Relaxed structures: YPdAl

One point defect at a time was put into YPdAl: Al interstitial; N interstitial. The perfect cell has 24 atoms. Its lattice was held, and the atoms relaxed.

YPdAl (Pnma), relaxed in r2SCAN:
{"group": "Pnma", "cell": {"a": 6.942, "b": 4.447, "c": 7.702}, "sites": [["Al", "4c", 0.1456, 0.25, 0.5643], ["Pd", "4c", 0.2242, 0.75, 0.3845], ["Y", "4c", 0.0309, 0.25, 0.1813]]}

YPdAl (Pnma), relaxed in PBEsol:
{"group": "Pnma", "cell": {"a": 6.875, "b": 4.41, "c": 7.657}, "sites": [["Al", "4c", 0.1472, 0.25, 0.5651], ["Pd", "4c", 0.2252, 0.75, 0.3861], ["Y", "4c", 0.0299, 0.25, 0.1817]]}

A neutral Al interstitial in YPdAl (Pnma), 24-atom cell, relaxed in r2SCAN:
25
Lattice="-6.9418 4.4469 0 6.9418 4.4469 0 0 -4.4469 -7.7021" pbc="T T T"
Al 4.678 0.982 -7.086
Al -2.264 1.242 -7.086
Pd -4.998 1.145 -6.972
Pd 1.944 1.078 -6.972
Y -0.04 -1.112 -6.233
Y -0.182 3.335 -6.071
Y 3.296 3.335 -5.747
Y -3.571 3.335 -5.321
Pd -1.596 1.035 -4.527
Pd 5.346 1.189 -4.527
Al 1.142 1.115 -4.412
Al 1.142 5.555 -4.412
Al -0.751 -1.112 -3.324
Al -1.128 3.335 -3.291
Pd 1.469 3.335 -3.155
Pd -5.349 3.335 -3.139
Al 3.841 3.335 -2.998
Y -3.421 1.514 -2.156
Y -3.421 5.157 -2.156
Y 0.077 1.253 -1.482
Y 0.077 5.417 -1.482
Pd 5.127 3.335 -0.819
Al -5.201 3.335 -0.589
Pd -1.907 3.335 -0.589
Al 2.528 3.335 -0.598

A neutral Al interstitial in YPdAl (Pnma), 24-atom cell, relaxed in PBEsol:
25
Lattice="-6.8753 4.4096 0 6.8753 4.4096 0 0 -4.4096 -7.6571" pbc="T T T"
Al 4.655 0.974 -7.025
Al -2.22 1.23 -7.025
Pd -4.969 1.139 -6.949
Pd 1.906 1.065 -6.949
Y -0.054 -1.102 -6.154
Y -0.183 3.307 -6.017
Y 3.228 3.307 -5.782
Y -3.522 3.307 -5.302
Pd -1.595 1.001 -4.469
Pd 5.281 1.204 -4.469
Al 1.166 1.111 -4.392
Al 1.166 5.503 -4.392
Al -1.15 3.307 -3.277
Al -0.695 -1.102 -3.221
Pd -5.243 3.307 -3.154
Pd 1.448 3.307 -3.135
Al 3.821 3.307 -3.062
Y -3.394 1.492 -2.11
Y -3.394 5.122 -2.11
Y 0.07 1.294 -1.476
Y 0.07 5.32 -1.476
Pd 5.111 3.307 -0.821
Al -5.278 3.307 -0.63
Pd -1.875 3.307 -0.58
Al 2.516 3.307 -0.612

A neutral N interstitial in YPdAl (Pnma), 24-atom cell, relaxed in r2SCAN:
25
Lattice="-6.9418 4.4469 0 6.9418 4.4469 0 0 -4.4469 -7.7021" pbc="T T T"
Al -2.437 1.12 -7.2
Al 4.505 1.103 -7.2
Pd -5.009 1.119 -6.812
Pd 1.933 1.105 -6.812
Y -0.187 -1.112 -6.282
Y -0.18 3.335 -6.27
Y 3.338 3.335 -5.262
Y -3.656 3.335 -5.226
Pd 5.443 1.059 -4.763
Pd -1.499 1.164 -4.763
Al 1.027 1.106 -4.346
Al 1.027 5.564 -4.346
Al -1.15 -1.112 -3.347
Al -0.994 3.335 -3.282
N 3.851 3.335 -3.057
Pd -5.454 3.335 -2.971
Pd 1.5 3.335 -2.988
Y -3.297 1.065 -2.448
Y 3.645 1.158 -2.448
Y 0.202 1.111 -1.383
Y 0.202 5.559 -1.383
Pd -1.953 3.335 -0.833
Pd 5.033 3.335 -0.797
Al -4.522 3.335 -0.49
Al 2.409 3.335 -0.433

A neutral N interstitial in YPdAl (Pnma), 24-atom cell, relaxed in PBEsol:
25
Lattice="-6.8753 4.4096 0 6.8753 4.4096 0 0 -4.4096 -7.6571" pbc="T T T"
Al -2.399 1.115 -7.152
Al 4.477 1.09 -7.152
Pd -4.963 1.109 -6.786
Pd 1.912 1.096 -6.786
Y -0.179 -1.102 -6.243
Y -0.174 3.307 -6.236
Y -3.615 3.307 -5.207
Y 3.314 3.307 -5.218
Pd -1.49 1.146 -4.723
Pd 5.386 1.059 -4.723
Al 1.035 1.102 -4.328
Al 1.035 5.513 -4.328
Al -1.147 -1.102 -3.323
Al -0.996 3.307 -3.266
Pd -5.4 3.307 -2.964
Pd 1.493 3.307 -2.974
N 3.768 3.307 -2.984
Y -3.265 1.083 -2.434
Y 3.61 1.122 -2.434
Y 0.194 1.1 -1.38
Y 0.194 5.514 -1.38
Pd -1.923 3.307 -0.816
Pd 4.982 3.307 -0.804
Al -4.487 3.307 -0.488
Al 2.382 3.307 -0.458
